Relaxed structures: Cd4Hg2S3Te3

One point defect at a time was put into Cd4Hg2S3Te3: Cd vacancy (site 1 of 4); Te-on-Cd antisite (site 2 of 4). The perfect cell has 24 atoms. Its lattice was held, and the atoms relaxed.

Cd4Hg2S3Te3 (P1), relaxed in r2SCAN (VASP):
24
Lattice="-0.0002 4.4142 -7.2144 0.0003 4.4142 7.2144 11.4076 -2.2069 0.0005" pbc="T T T"
S 2.39 4.415 -6.33
Cd 2.522 4.415 -3.789
Hg 10.044 4.414 -3.803
Cd 6.598 2.207 -3.448
S 9.02 2.207 -2.764
Te 1.207 2.208 -2.675
Te 5.084 4.414 -2.653
Te 1.207 6.622 -2.675
Hg 9.009 2.207 -0.175
Hg 9.01 6.622 -0.175
Cd 4.846 0 0.149
Cd 4.846 4.414 0.149
Cd 1.196 2.208 0.18
Cd 1.196 6.622 0.18
S 10.123 0 0.826
S 10.123 4.414 0.826
S 2.39 4.415 0.885
Te 6.407 2.207 0.951
Te 6.407 6.621 0.951
Cd 2.522 4.415 3.425
Hg 10.044 4.414 3.411
Cd 6.599 2.207 3.767
S 9.02 2.207 4.45
Te 5.084 4.414 4.561

Cd4Hg2S3Te3 (P1), relaxed in PBEsol (VASP):
24
Lattice="-0.0017 4.3672 -7.1479 0.0018 4.3672 7.1479 11.3076 -2.1835 0.0029" pbc="T T T"
S 2.364 4.368 -6.27
Cd 2.5 4.368 -3.754
Hg 9.938 4.367 -3.76
Cd 6.542 2.181 -3.427
S 8.94 2.184 -2.737
Te 1.191 2.184 -2.65
Te 5.037 4.365 -2.623
Te 1.191 6.551 -2.65
Hg 8.958 2.184 -0.165
Hg 8.958 6.551 -0.165
Cd 4.795 0.001 0.155
Cd 1.187 2.184 0.176
Cd 4.795 4.369 0.155
Cd 1.187 6.552 0.176
S 10.033 0 0.821
S 10.033 4.367 0.821
Te 6.356 2.185 0.935
S 2.366 4.368 0.878
Te 6.356 6.552 0.935
Cd 2.501 4.368 3.394
Hg 9.939 4.367 3.387
Cd 6.543 2.181 3.721
S 8.942 2.184 4.411
Te 5.038 4.365 4.525

Cd4Hg2S3Te3 (P1), relaxed in rMS-RPBEl (VASP):
24
Lattice="0.0001 4.4516 -7.2624 0.0029 4.45 7.2615 11.4752 -2.2215 0.0025" pbc="T T T"
S 2.408 4.454 -6.373
Cd 2.555 4.452 -3.815
Hg 10.162 4.453 -3.821
Cd 6.643 2.228 -3.464
S 9.08 2.228 -2.772
Te 1.239 2.227 -2.701
Te 5.128 4.454 -2.677
Te 1.24 6.678 -2.701
Hg 8.995 2.223 -0.171
Hg 8.997 6.674 -0.171
Cd 4.88 0.004 0.134
Cd 4.881 4.455 0.134
Cd 1.183 2.228 0.173
Cd 1.185 6.679 0.172
S 10.166 0 0.841
S 10.168 4.451 0.841
S 2.409 4.453 0.889
Te 6.423 2.229 0.967
Te 6.424 6.68 0.966
Cd 2.556 4.451 3.447
Hg 10.164 4.452 3.441
Cd 6.644 2.228 3.798
S 9.082 2.227 4.49
Te 5.13 4.453 4.585

Cd4Hg2S3Te3 (P1), relaxed in BLYP (SIESTA):
24
Lattice="0.0054 4.554 -7.4509 -0.0056 4.554 7.4509 11.7694 -2.2772 -0.0087" pbc="T T T"
S 2.479 4.554 -6.525
Cd 2.608 4.554 -3.912
Hg 10.349 4.556 -3.902
Cd 6.793 2.276 -3.597
S 9.277 2.278 -2.866
Te 1.256 2.277 -2.77
Te 1.255 6.831 -2.77
Te 5.25 4.553 -2.742
Hg 9.328 2.276 -0.169
Hg 9.328 6.83 -0.169
Cd 4.988 0 0.142
Cd 4.988 4.554 0.142
Cd 1.24 2.277 0.173
Cd 1.24 6.831 0.173
S 10.463 -0.001 0.852
S 2.473 4.554 0.926
S 10.463 4.553 0.852
Te 6.604 2.277 0.958
Te 6.604 6.831 0.958
Cd 2.603 4.554 3.539
Hg 10.343 4.556 3.549
Cd 6.787 2.276 3.854
S 9.271 2.278 4.585
Te 5.244 4.553 4.709

A neutral Cd vacancy (site 1 of 4) in Cd4Hg2S3Te3 (P1), 24-atom cell, relaxed in r2SCAN (VASP):
23
Lattice="-0.0002 4.4142 -7.2144 0.0003 4.4142 7.2144 11.4076 -2.2069 0.0005" pbc="T T T"
S 2.405 4.408 -6.354
Cd 2.653 4.423 -3.79
Hg 9.95 4.572 -3.705
Cd 6.582 2.203 -3.435
Te 5.287 4.672 -2.819
Te 1.281 2.205 -2.69
S 9.008 2.216 -2.697
Te 1.211 6.615 -2.7
Hg 9.058 6.594 -0.205
Hg 8.882 2.212 -0.079
Cd 4.83 0.02 -0.019
Cd 4.834 4.396 -0.016
Cd 1.166 2.217 0.202
Cd 1.153 6.612 0.184
S 10.094 0 0.881
S 2.414 4.42 0.876
S 10.097 4.41 0.91
Te 6.367 6.622 0.932
Te 6.264 2.205 1.103
Cd 2.663 4.396 3.448
Hg 9.982 4.297 3.571
Te 5.3 4.144 4.397
S 8.803 2.22 4.475

A neutral Cd vacancy (site 1 of 4) in Cd4Hg2S3Te3 (P1), 24-atom cell, relaxed in PBEsol (VASP):
23
Lattice="-0.0017 4.3672 -7.1479 0.0018 4.3672 7.1479 11.3076 -2.1835 0.0029" pbc="T T T"
S 2.386 4.364 -6.303
Cd 2.654 4.384 -3.757
Hg 9.848 4.497 -3.643
Cd 6.503 2.179 -3.382
Te 5.28 4.693 -2.827
Te 1.285 2.181 -2.675
Te 1.199 6.544 -2.679
S 8.917 2.186 -2.648
Hg 8.952 6.536 -0.19
Cd 4.788 0.027 -0.048
Hg 8.81 2.192 -0.037
Cd 4.791 4.341 -0.048
Cd 1.151 2.192 0.19
Cd 1.141 6.544 0.178
S 9.998 -0.003 0.886
S 2.396 4.371 0.858
S 10.001 4.371 0.91
Te 6.292 6.551 0.932
Te 6.193 2.183 1.127
Cd 2.663 4.341 3.411
Hg 9.902 4.258 3.55
Te 5.29 4.032 4.325
S 8.704 2.197 4.434

A neutral Cd vacancy (site 1 of 4) in Cd4Hg2S3Te3 (P1), 24-atom cell, relaxed in BLYP (SIESTA):
23
Lattice="0.0054 4.554 -7.4509 -0.0056 4.554 7.4509 11.7694 -2.2772 -0.0087" pbc="T T T"
S 2.48 4.547 -6.553
Cd 2.731 4.559 -3.92
Hg 10.274 4.66 -3.804
Cd 6.772 2.272 -3.589
Te 5.427 4.796 -2.905
Te 1.321 2.279 -2.774
S 9.26 2.28 -2.8
Te 1.266 6.823 -2.784
Hg 9.368 6.822 -0.21
Hg 9.209 2.281 -0.066
Cd 4.962 0.011 -0.014
Cd 4.97 4.544 -0.011
Cd 1.208 2.291 0.203
Cd 1.192 6.818 0.181
S 10.434 0.004 0.908
S 2.488 4.562 0.917
S 10.432 4.55 0.924
Te 6.578 6.833 0.929
Te 6.455 2.274 1.086
Cd 2.729 4.542 3.559
Hg 10.299 4.464 3.675
Te 5.431 4.3 4.549
S 9.133 2.286 4.616

A neutral Te-on-Cd antisite (site 2 of 4) in Cd4Hg2S3Te3 (P1), 24-atom cell, spin-polarized, relaxed in r2SCAN (VASP):
24
Lattice="-0.0002 4.4142 -7.2144 0.0003 4.4142 7.2144 11.4076 -2.2069 0.0005" pbc="T T T"
S 2.34 4.451 -6.365
Hg 10.086 4.429 -3.907
Cd 2.589 4.455 -3.832
Cd 6.55 2.211 -3.443
S 9.019 2.222 -2.896
Te 5.122 4.441 -2.787
Te 1.229 2.292 -2.657
Te 1.178 6.587 -2.664
Hg 9.26 2.29 -0.387
Hg 9.174 6.571 -0.361
Cd 4.816 -0.037 0.228
Cd 1.103 2.221 0.167
Cd 1.147 6.674 0.167
S 10.01 -0.02 0.737
Te 4.815 4.267 0.793
S 10.075 4.446 0.811
Te 6.638 2.104 0.911
Te 6.493 6.53 0.911
S 1.968 4.443 1.071
Hg 10.102 4.42 3.42
Cd 2.482 4.426 3.561
Cd 6.58 2.232 3.756
S 9.037 2.215 4.338
Te 5.082 4.415 4.655

A neutral Te-on-Cd antisite (site 2 of 4) in Cd4Hg2S3Te3 (P1), 24-atom cell, spin-polarized, relaxed in PBEsol (VASP):
24
Lattice="-0.0017 4.3672 -7.1479 0.0018 4.3672 7.1479 11.3076 -2.1835 0.0029" pbc="T T T"
S 2.313 4.393 -6.334
Cd 2.585 4.396 -3.836
Hg 9.964 4.386 -3.836
Cd 6.477 2.249 -3.384
S 8.926 2.202 -2.852
Te 1.183 2.281 -2.663
Te 1.168 6.497 -2.661
Te 5.012 4.393 -2.594
Hg 9.175 2.23 -0.353
Hg 9.102 6.53 -0.317
Cd 4.734 -0.036 0.114
Cd 1.129 2.206 0.137
Cd 1.136 6.582 0.142
S 9.973 -0.007 0.753
Te 4.861 4.239 0.832
S 9.991 4.386 0.796
Te 6.58 1.992 0.935
Te 6.46 6.567 0.931
S 2.073 4.394 1.009
Hg 9.955 4.374 3.369
Cd 2.41 4.384 3.511
Cd 6.511 2.146 3.753
S 8.95 2.191 4.32
Te 5.025 4.369 4.517

A neutral Te-on-Cd antisite (site 2 of 4) in Cd4Hg2S3Te3 (P1), 24-atom cell, spin-polarized, relaxed in BLYP (SIESTA):
24
Lattice="0.0054 4.554 -7.4509 -0.0056 4.554 7.4509 11.7694 -2.2772 -0.0087" pbc="T T T"
S 2.418 4.56 -6.581
Hg 10.391 4.55 -3.969
Cd 2.725 4.559 -3.988
Cd 6.775 2.314 -3.549
S 9.298 2.277 -2.946
Te 1.257 2.357 -2.771
Te 5.277 4.559 -2.785
Te 1.249 6.753 -2.77
Hg 9.498 2.307 -0.316
Hg 9.45 6.806 -0.331
Cd 4.897 0 0.067
Cd 1.166 2.277 0.141
Cd 1.183 6.837 0.146
S 10.391 -0.017 0.793
Te 5.035 4.54 0.811
S 10.417 4.575 0.815
Te 6.758 2.172 0.949
Te 6.732 6.925 0.963
S 2.125 4.554 1.077
Hg 10.378 4.558 3.515
Cd 2.494 4.552 3.662
Cd 6.781 2.237 3.881
S 9.306 2.278 4.491
Te 5.234 4.547 4.688
